Relaxed structures: NbCu7

In NbCu7, every Cu atom was replaced by Li, Ag or Au. Each began in the structure of NbCu7, and the atoms and the lattice relaxed within its symmetry.

NbCu7 (Fm-3m), spin-polarized, relaxed in SCAN+rVV10 (VASP):
{"group": "Fm-3m", "cell": {"a": 7.344}, "sites": [["Cu", "4b", 0, 0, 0.5], ["Cu", "24d", 0, 0.25, 0.25], ["Nb", "4a", 0, 0, 0]]}

NbCu7 (Fm-3m), spin-polarized, relaxed in WC (SIESTA):
{"group": "Fm-3m", "cell": {"a": 7.329}, "sites": [["Cu", "4b", 0, 0, 0.5], ["Cu", "24d", 0, 0.25, 0.25], ["Nb", "4a", 0, 0, 0]]}

NbLi7 (Fm-3m), relaxed in PBEsol (our DFT code):
{"group": "Fm-3m", "cell": {"a": 8.325}, "sites": [["Li", "4b", 0, 0, 0.5], ["Li", "24d", 0, 0.25, 0.25], ["Nb", "4a", 0, 0, 0]]}

NbLi7 (Fm-3m), relaxed in HISS (our DFT code):
{"group": "Fm-3m", "cell": {"a": 8.558}, "sites": [["Li", "4b", 0, 0, 0.5], ["Li", "24d", 0, 0.25, 0.25], ["Nb", "4a", 0, 0, 0]]}

NbLi7 (Fm-3m), relaxed in HSE06 (our DFT code):
{"group": "Fm-3m", "cell": {"a": 8.409}, "sites": [["Li", "4b", 0, 0, 0.5], ["Li", "24d", 0, 0.25, 0.25], ["Nb", "4a", 0, 0, 0]]}

NbLi7 (Fm-3m), relaxed in WC (SIESTA):
{"group": "Fm-3m", "cell": {"a": 8.326}, "sites": [["Li", "4b", 0, 0, 0.5], ["Li", "24d", 0, 0.25, 0.25], ["Nb", "4a", 0, 0, 0]]}

NbAg7 (Fm-3m), relaxed in PBEsol (our DFT code):
{"group": "Fm-3m", "cell": {"a": 8.149}, "sites": [["Ag", "4b", 0, 0, 0.5], ["Ag", "24d", 0, 0.25, 0.25], ["Nb", "4a", 0, 0, 0]]}

NbAg7 (Fm-3m), relaxed in HISS (our DFT code):
{"group": "Fm-3m", "cell": {"a": 8.308}, "sites": [["Ag", "4b", 0, 0, 0.5], ["Ag", "24d", 0, 0.25, 0.25], ["Nb", "4a", 0, 0, 0]]}

NbAg7 (Fm-3m), relaxed in HSE06 (our DFT code):
{"group": "Fm-3m", "cell": {"a": 8.294}, "sites": [["Ag", "4b", 0, 0, 0.5], ["Ag", "24d", 0, 0.25, 0.25], ["Nb", "4a", 0, 0, 0]]}

NbAg7 (Fm-3m), relaxed in WC (SIESTA):
{"group": "Fm-3m", "cell": {"a": 8.157}, "sites": [["Ag", "4b", 0, 0, 0.5], ["Ag", "24d", 0, 0.25, 0.25], ["Nb", "4a", 0, 0, 0]]}

NbAu7 (Fm-3m), relaxed in PBEsol (our DFT code):
{"group": "Fm-3m", "cell": {"a": 8.189}, "sites": [["Au", "4b", 0, 0, 0.5], ["Au", "24d", 0, 0.25, 0.25], ["Nb", "4a", 0, 0, 0]]}

NbAu7 (Fm-3m), relaxed in SCAN+rVV10 (VASP):
{"group": "Fm-3m", "cell": {"a": 8.173}, "sites": [["Au", "4b", 0, 0, 0.5], ["Au", "24d", 0, 0.25, 0.25], ["Nb", "4a", 0, 0, 0]]}

NbAu7 (Fm-3m), relaxed in HISS (our DFT code):
{"group": "Fm-3m", "cell": {"a": 8.254}, "sites": [["Au", "4b", 0, 0, 0.5], ["Au", "24d", 0, 0.25, 0.25], ["Nb", "4a", 0, 0, 0]]}

NbAu7 (Fm-3m), relaxed in HSE06 (our DFT code):
{"group": "Fm-3m", "cell": {"a": 8.264}, "sites": [["Au", "4b", 0, 0, 0.5], ["Au", "24d", 0, 0.25, 0.25], ["Nb", "4a", 0, 0, 0]]}

NbAu7 (Fm-3m), relaxed in WC (SIESTA):
{"group": "Fm-3m", "cell": {"a": 8.203}, "sites": [["Au", "4b", 0, 0, 0.5], ["Au", "24d", 0, 0.25, 0.25], ["Nb", "4a", 0, 0, 0]]}
